Relaxed structures: NiSb

Films of NiSb with (11-20) faces were cut to different thicknesses. Each has the bulk's composition, and bare surfaces. The in-plane lattice was held at the bulk's, and all atoms relaxed.

NiSb (P63/mmc), relaxed in revPBE (VASP):
{"group": "P6_3/mmc", "cell": {"a": 3.993, "c": 5.198}, "sites": [["Ni", "2a", 0, 0, 0], ["Sb", "2c", "1/3", "2/3", 0.25]]}

The (11-20) surface of NiSb (P63/mmc), 3.9 Å film, relaxed in PBEsol (Quantum ESPRESSO):
8
Lattice="5.0762 0 0 0 6.786 0 0 0 14.958" pbc="T T F"
Sb 3.807 1.696 6.206
Sb 1.269 5.089 6.206
Ni 0 0 7.479
Ni 2.538 0 7.479
Ni 0 3.393 7.479
Ni 2.538 3.393 7.479
Sb 1.269 1.696 8.752
Sb 3.807 5.089 8.752

The (11-20) surface of NiSb (P63/mmc), 3.9 Å film, relaxed in PBE (SIESTA):
8
Lattice="5.1857 0 0 0 6.9247 0 0 0 14.958" pbc="T T F"
Sb 3.889 1.731 6.166
Sb 1.296 5.194 6.166
Ni 0 0 7.479
Ni 2.593 0 7.479
Ni 0 3.462 7.479
Ni 2.593 3.462 7.479
Sb 1.296 1.731 8.792
Sb 3.889 5.194 8.792

The (11-20) surface of NiSb (P63/mmc), 5.9 Å film, relaxed in PBEsol (Quantum ESPRESSO):
12
Lattice="5.0762 0 0 0 6.786 0 0 0 16.9159" pbc="T T F"
Sb 3.807 1.174 6.468
Sb 1.269 5.612 6.468
Ni 0 3.393 6.715
Ni 2.538 3.393 6.715
Ni 0 0 8.458
Ni 2.538 0 8.458
Sb 1.269 2.174 8.458
Sb 3.807 4.612 8.458
Ni 0 3.393 10.201
Ni 2.538 3.393 10.201
Sb 3.807 1.174 10.448
Sb 1.269 5.612 10.448

The (11-20) surface of NiSb (P63/mmc), 5.9 Å film, relaxed in PBE (SIESTA):
12
Lattice="5.1857 0 0 0 6.9247 0 0 0 16.9159" pbc="T T F"
Sb 3.889 1.198 6.412
Sb 1.296 5.727 6.412
Ni 0 3.462 6.691
Ni 2.593 3.462 6.691
Ni 0 0 8.458
Ni 2.593 0 8.458
Sb 1.296 2.211 8.458
Sb 3.889 4.714 8.458
Ni 0 3.462 10.225
Ni 2.593 3.462 10.225
Sb 3.889 1.198 10.504
Sb 1.296 5.727 10.504

The (11-20) surface of NiSb (P63/mmc), 7.8 Å film, relaxed in PBEsol (Quantum ESPRESSO):
16
Lattice="5.0762 0 0 0 6.786 0 0 0 18.8739" pbc="T T F"
Sb 3.807 1.202 6.456
Sb 1.269 5.583 6.456
Ni 0 3.393 6.704
Ni 2.538 3.393 6.704
Ni 0 0 8.41
Ni 2.538 0 8.41
Sb 1.269 2.231 8.48
Sb 3.807 4.555 8.48
Sb 3.807 1.162 10.394
Sb 1.269 5.624 10.394
Ni 0 3.393 10.464
Ni 2.538 3.393 10.464
Ni 0 0 12.17
Ni 2.538 0 12.17
Sb 1.269 2.19 12.417
Sb 3.807 4.595 12.417

The (11-20) surface of NiSb (P63/mmc), 7.8 Å film, relaxed in revPBE (VASP):
16
Lattice="5.1978 0 0 0 6.9168 0 0 0 18.8739" pbc="T T F"
Sb 3.898 1.235 6.402
Sb 1.299 5.682 6.402
Ni 0 3.458 6.67
Ni 2.599 3.458 6.67
Ni 0 0 8.379
Ni 2.599 0 8.379
Sb 1.299 2.273 8.466
Sb 3.898 4.644 8.466
Sb 3.898 1.185 10.408
Sb 1.299 5.732 10.408
Ni 0 3.458 10.495
Ni 2.599 3.458 10.495
Ni 0 0 12.204
Ni 2.599 0 12.204
Sb 1.299 2.224 12.472
Sb 3.898 4.693 12.472

The (11-20) surface of NiSb (P63/mmc), 7.8 Å film, relaxed in PBE (SIESTA):
16
Lattice="5.1857 0 0 0 6.9247 0 0 0 18.8739" pbc="T T F"
Sb 3.889 1.23 6.371
Sb 1.296 5.695 6.371
Ni 0 3.462 6.677
Ni 2.593 3.462 6.677
Ni 0 0 8.371
Ni 2.593 0 8.371
Sb 1.296 2.272 8.477
Sb 3.889 4.652 8.477
Sb 3.889 1.19 10.397
Sb 1.296 5.735 10.397
Ni 0 3.462 10.503
Ni 2.593 3.462 10.503
Ni 0 0 12.197
Ni 2.593 0 12.197
Sb 1.296 2.233 12.503
Sb 3.889 4.692 12.503
